Monoclinic Na2YScSe3S from first principles

This crystal was modelled from Na2YScSe4 (P2/m) by replacing 25% of the Se by S in an ordered pattern.

How was it computed?
Our DFT code relaxed the cell in r2SCAN, with our DFT code's soft PAW datasets, plane waves to 500 eV, Gaussian smearing of 0.02 eV. A copy was also relaxed with the hybrid HSE06 (our DFT code) and PBEsol (our DFT code).

Computing times, on virtual CPUs of a shared AMD EPYC server
Method | k-points | One run
r2SCAN (our DFT code) | 4×6×4 | 67 s on 1 CPU
PBEsol (our DFT code) | 4×6×4 | 44 s on 1 CPU
r2SCAN+D3(BJ) (our DFT code) | 4×6×4 | 30 s on 1 CPU
RS-DDH (VASP) | 2×4×2 | not given
HSE06 (our DFT code) | 3×4×3 | 95 s on 1 CPU
One run is the wall time to compute the 8-atom cell from scratch, at fixed geometry with those k-points, plus any analysis of its bands, orbitals and charges, which differs between methods. One run of RS-DDH (VASP) leaves out the run for its permittivity. Semilocal runs correct the energies, forces and stresses of HSE06 (our DFT code) for a coarse k-mesh, and a single run's time leaves them out.

The formation energy's elemental references include the S8 molecule. The HSE06 k-mesh is coarse, which can put its gap about 0.05 eV off.

Where are the atoms?
The crystal is monoclinic (Pm). Its primitive cell in POSCAR format:
Na2YScSe3S
1.0
6.9168 0 -0.0181
0 3.9918 0
-2.3223 0 6.837
Na Sc S Se Y
2 1 1 3 1
Direct
0.0034 0 0.0006
0.4922 0.5 0.9926
0.4983 0 0.5047
0.252 0 0.717
0.7452 0 0.2735
0.2693 0.5 0.2759
0.7338 0.5 0.7295
0.0059 0.5 0.5062

Y has 2 S at 2.74 and 4 Se at 2.84 to 2.85 Å; Sc has 1 S at 2.64 and 5 Se at 2.74 to 2.75 Å.

What is known of its stability?
At 0 K, r2SCAN finds no imaginary vibration at the zone centre.

What does the calculation predict?
Property | r2SCAN | HSE06 | PBEsol
Band gap (eV) | 1.93 | 2.51 | 1.44
Formation energy (eV/atom) | −1.960 | −1.895 | −1.694
Volume per atom (Å³) | 23.58 | 23.64 | 23.00
Mean static permittivity | 14.5 | n/a | 16.0
Bulk modulus (GPa) | n/a | 45 | 45
Harmonic-mean electron mass (m_e) | n/a | 0.583 | n/a

In r2SCAN the gap is direct; the valence edge is mainly Se p; the conduction edge is mainly Sc d.